Relaxed structures: NiCu

One point defect at a time was put into NiCu: Ni vacancy; Cu vacancy. The perfect cell has 32 atoms. Its lattice was held, and the atoms relaxed.

A neutral Ni vacancy in NiCu (R-3m), 32-atom cell, spin-polarized, relaxed in PBEsol (VASP):
{"group": "R-3m", "cell": {"a": 9.891, "c": 12.201}, "sites": [["Cu", "3a", 0, 0, 0], ["Cu", "9e", 0, 0.5, 0], ["Cu", "18f", 0, 0.2502, 0], ["Cu", "18h", 0.0825, 0.1651, 0.6637], ["Ni", "9d", 0, 0.5, 0.5], ["Ni", "18g", 0, 0.2499, 0.5], ["Ni", "18h", 0.0834, 0.1668, 0.1678]]}

A neutral Cu vacancy in NiCu (R-3m), 32-atom cell, relaxed in PBEsol (VASP):
{"group": "R-3m", "cell": {"a": 9.891, "c": 12.201}, "sites": [["Cu", "9e", 0, 0.5, 0], ["Cu", "18f", 0, 0.2453, 0], ["Cu", "18h", 0.0839, 0.1678, 0.6666], ["Ni", "3b", 0, 0, 0.5], ["Ni", "9d", 0, 0.5, 0.5], ["Ni", "18g", 0, 0.2511, 0.5], ["Ni", "18h", 0.0821, 0.1642, 0.1657]]}
